Relaxed structures: PbAl2SnO6

One point defect at a time was put into PbAl2SnO6: Al vacancy (site 2 of 2); Sn vacancy; Al-on-Pb antisite. The perfect cell has 40 atoms. Its lattice was held, and the atoms relaxed.

PbAl2SnO6 (R3), relaxed in r2SCAN (VASP):
{"group": "R3", "cell": {"a": 5.258, "c": 13.672}, "sites": [["Al", "3a", 0, 0, 0.2829], ["Al", "3a", 0, 0, 0.7827], ["O", "9b", 0.0135, 0.5513, 0.5471], ["O", "9b", 0.0462, 0.3362, 0.3745], ["Pb", "3a", 0, 0, 0.5238], ["Sn", "3a", 0, 0, 0.9921]]}

PbAl2SnO6 (R3), relaxed in PBEsol (VASP):
{"group": "R3", "cell": {"a": 5.259, "c": 13.658}, "sites": [["Al", "3a", 0, 0, 0.2171], ["Al", "3a", 0, 0, 0.7164], ["O", "9b", 0.0016, 0.38, 0.959], ["O", "9b", 0.1285, 0.7818, 0.7867], ["Pb", "3a", 0, 0, 0.4755], ["Sn", "3a", 0, 0, 0.0077]]}

A neutral Al vacancy (site 2 of 2) in PbAl2SnO6 (R3), 40-atom cell, spin-polarized, relaxed in r2SCAN (VASP):
{"group": "R3", "cell": {"a": 10.515, "c": 13.672}, "sites": [["Al", "3a", 0, 0, 0.7821], ["Al", "9b", 0.002, 0.4984, 0.2869], ["Al", "9b", 0.0038, 0.502, 0.7784], ["O", "9b", 0.0006, 0.3163, 0.0362], ["O", "9b", 0.0017, 0.7188, 0.554], ["O", "9b", 0.0228, 0.855, 0.7131], ["O", "9b", 0.0719, 0.1984, 0.2077], ["O", "9b", 0.142, 0.4716, 0.2117], ["O", "9b", 0.1484, 0.6697, 0.7081], ["O", "9b", 0.161, 0.0435, 0.8828], ["O", "9b", 0.174, 0.6863, 0.0512], ["Pb", "3a", 0, 0, 0.4837], ["Pb", "9b", 0.1726, 0.8224, 0.8605], ["Sn", "3a", 0, 0, 0.9904], ["Sn", "9b", 0.1631, 0.827, 0.3243]]}

A neutral Al vacancy (site 2 of 2) in PbAl2SnO6 (R3), 40-atom cell, spin-polarized, relaxed in PBEsol (VASP):
{"group": "R3", "cell": {"a": 10.518, "c": 13.658}, "sites": [["Al", "3a", 0, 0, 0.7824], ["Al", "9b", 0.0022, 0.4988, 0.2873], ["Al", "9b", 0.0033, 0.5024, 0.7795], ["O", "9b", 0.0008, 0.7186, 0.5526], ["O", "9b", 0.0179, 0.3512, 0.7033], ["O", "9b", 0.0234, 0.8546, 0.7129], ["O", "9b", 0.0707, 0.1964, 0.2082], ["O", "9b", 0.1413, 0.4707, 0.2112], ["O", "9b", 0.1481, 0.6705, 0.7082], ["O", "9b", 0.1609, 0.0431, 0.8824], ["O", "9b", 0.1759, 0.6877, 0.0497], ["Pb", "3a", 0, 0, 0.4839], ["Pb", "9b", 0.1729, 0.8229, 0.8611], ["Sn", "3a", 0, 0, 0.991], ["Sn", "9b", 0.1629, 0.8277, 0.3248]]}

A neutral Sn vacancy in PbAl2SnO6 (R3), 40-atom cell, relaxed in r2SCAN (VASP):
39
Lattice="0 6.0709 4.5575 -5.2576 -3.0355 4.5575 5.2576 -3.0355 4.5575" pbc="T T T"
Al 0.017 -0.002 2.839
O -0.933 -1.329 3.923
O 1.591 -0.264 4.036
O -0.686 1.401 3.974
Sn 0.001 -3.024 4.605
Sn 2.55 1.519 4.631
Sn -2.599 1.536 4.65
Al 0.04 3.272 5.168
Al -2.807 -1.614 5.302
Al 2.691 -1.569 5.28
O 1.056 -2.08 6.14
O -2.361 0.073 6.118
O 1.17 2.045 6.07
O -1.482 -2.775 6.165
O 2.874 0.093 6.199
O -1.552 2.716 6.196
O 3.669 -2.801 6.302
O 0.59 4.586 6.326
O -4.084 -1.996 6.447
Pb 0.004 0.053 6.389
Pb 2.623 4.509 6.83
Al -0.077 -3.016 7.598
Al 2.696 1.396 7.638
Al -2.656 1.604 7.596
O -1.239 -4.203 8.47
O 1.573 -3.239 8.502
O 1.574 0.149 8.518
O -3.587 0.294 8.526
O 4.2 1.046 8.528
O -0.952 1.337 8.541
O 1.996 2.976 8.489
O -3.034 3.196 8.475
O -0.717 -1.483 8.564
Al 0.023 0.005 9.731
O 1.249 -1.009 10.738
O -1.582 -0.329 10.724
O 0.503 1.563 10.713
Pb 0.022 -3.026 11.134
Pb 2.595 1.507 11.365

A neutral Sn vacancy in PbAl2SnO6 (R3), 40-atom cell, relaxed in PBEsol (VASP):
39
Lattice="0 6.0726 4.5525 -5.259 -3.0363 4.5525 5.259 -3.0363 4.5525" pbc="T T T"
Al 0.014 0.003 2.84
O -0.961 -1.31 3.953
O 1.579 -0.272 4.033
O -0.657 1.424 3.995
Sn -0.004 -3.019 4.596
Sn -2.596 1.548 4.634
Sn 2.553 1.506 4.612
Al 0.034 3.249 5.156
Al -2.795 -1.597 5.276
Al 2.696 -1.583 5.262
O -2.355 0.095 6.133
O 1.197 2.032 6.101
O -1.484 -2.77 6.16
O 1.054 -2.082 6.151
O 2.895 0.081 6.18
O -1.551 2.71 6.19
O 3.674 -2.789 6.318
O 0.564 4.575 6.332
O -4.081 -1.982 6.44
Pb 0.008 0.043 6.376
Pb 2.617 4.517 6.807
Al -0.072 -3.025 7.584
Al 2.685 1.416 7.598
Al -2.649 1.589 7.576
O -1.237 -4.204 8.459
O 1.585 -3.251 8.508
O -0.711 -1.478 8.546
O 1.568 0.152 8.495
O -3.598 0.286 8.527
O 4.196 1.043 8.501
O -0.946 1.329 8.526
O 2.005 2.996 8.498
O -3.037 3.185 8.462
Al 0.015 0.006 9.709
O 1.238 -1.015 10.719
O -1.585 -0.339 10.715
O 0.492 1.567 10.706
Pb 0.019 -3.02 11.123
Pb 2.593 1.502 11.341

A neutral Al-on-Pb antisite in PbAl2SnO6 (R3), 40-atom cell, relaxed in r2SCAN (VASP):
{"group": "R3", "cell": {"a": 10.515, "c": 13.672}, "sites": [["Al", "3a", 0, 0, 0.2797], ["Al", "3a", 0, 0, 0.4866], ["Al", "3a", 0, 0, 0.7855], ["Al", "9b", 0.0085, 0.5074, 0.2836], ["Al", "9b", 0.1669, 0.8235, 0.1156], ["O", "9b", 0.0008, 0.3166, 0.0369], ["O", "9b", 0.0056, 0.79, 0.0397], ["O", "9b", 0.0233, 0.8583, 0.7114], ["O", "9b", 0.0594, 0.6748, 0.2147], ["O", "9b", 0.0661, 0.1805, 0.2154], ["O", "9b", 0.1469, 0.135, 0.385], ["O", "9b", 0.1551, 0.4841, 0.2099], ["O", "9b", 0.1643, 0.0607, 0.883], ["Pb", "9b", 0.005, 0.5052, 0.5224], ["Sn", "3a", 0, 0, 0.0004], ["Sn", "9b", 0.1663, 0.8272, 0.3265]]}

A neutral Al-on-Pb antisite in PbAl2SnO6 (R3), 40-atom cell, relaxed in PBEsol (VASP):
{"group": "R3", "cell": {"a": 10.518, "c": 13.658}, "sites": [["Al", "3a", 0, 0, 0.2798], ["Al", "3a", 0, 0, 0.4877], ["Al", "3a", 0, 0, 0.7856], ["Al", "9b", 0.0082, 0.5064, 0.2839], ["Al", "9b", 0.1674, 0.8251, 0.1159], ["O", "9b", 0.0004, 0.3153, 0.0368], ["O", "9b", 0.0051, 0.7929, 0.0398], ["O", "9b", 0.0252, 0.8589, 0.7113], ["O", "9b", 0.059, 0.6745, 0.2144], ["O", "9b", 0.0656, 0.1806, 0.2147], ["O", "9b", 0.1474, 0.1344, 0.3846], ["O", "9b", 0.155, 0.4838, 0.2097], ["O", "9b", 0.1641, 0.0603, 0.8823], ["Pb", "9b", 0.0051, 0.5054, 0.5231], ["Sn", "3a", 0, 0, 0.0004], ["Sn", "9b", 0.1661, 0.827, 0.3272]]}
